Relaxed structures: KMgH3

In KMgH3, one K atom in 8 was replaced by Rb or Ba. All runs used one cell of 40 atoms, in which the atoms and the lattice relaxed.

KMgH3 (Pm-3m), relaxed in r2SCAN (VASP):
{"group": "Pm-3m", "cell": {"a": 3.985}, "sites": [["H", "3c", 0, 0.5, 0.5], ["K", "1a", 0, 0, 0], ["Mg", "1b", 0.5, 0.5, 0.5]]}

Rb substituting for K in KMgH3 (Pm-3m), 1 in 8, relaxed in r2SCAN (VASP):
{"group": "Pm-3m", "cell": {"a": 7.999}, "sites": [["H", "12i", 0, 0.2524, 0.2524], ["H", "12j", 0.251, 0.251, 0.5], ["K", "1b", 0.5, 0.5, 0.5], ["K", "3c", 0, 0.5, 0.5], ["K", "3d", 0, 0, 0.5], ["Mg", "8g", 0.2513, 0.2513, 0.2513], ["Rb", "1a", 0, 0, 0]]}

Rb substituting for K in KMgH3 (Pm-3m), 1 in 8, relaxed in PBEsol (GPAW):
{"group": "Pm-3m", "cell": {"a": 7.964}, "sites": [["H", "12i", 0, 0.2522, 0.2522], ["H", "12j", 0.2509, 0.2509, 0.5], ["K", "1b", 0.5, 0.5, 0.5], ["K", "3c", 0, 0.5, 0.5], ["K", "3d", 0, 0, 0.5], ["Mg", "8g", 0.2511, 0.2511, 0.2511], ["Rb", "1a", 0, 0, 0]]}

Ba substituting for K in KMgH3 (Pm-3m), 1 in 8, spin-polarized, relaxed in r2SCAN (VASP):
{"group": "Pm-3m", "cell": {"a": 8.06}, "sites": [["Ba", "1a", 0, 0, 0], ["H", "12i", 0, 0.2439, 0.2439], ["H", "12j", 0.2496, 0.2496, 0.5], ["K", "1b", 0.5, 0.5, 0.5], ["K", "3c", 0, 0.5, 0.5], ["K", "3d", 0, 0, 0.5], ["Mg", "8g", 0.2526, 0.2526, 0.2526]]}

Ba substituting for K in KMgH3 (Pm-3m), 1 in 8, spin-polarized, relaxed in PBEsol (GPAW):
{"group": "Pm-3m", "cell": {"a": 8.021}, "sites": [["Ba", "1a", 0, 0, 0], ["H", "12i", 0, 0.243, 0.243], ["H", "12j", 0.2492, 0.2492, 0.5], ["K", "1b", 0.5, 0.5, 0.5], ["K", "3c", 0, 0.5, 0.5], ["K", "3d", 0, 0, 0.5], ["Mg", "8g", 0.2523, 0.2523, 0.2523]]}
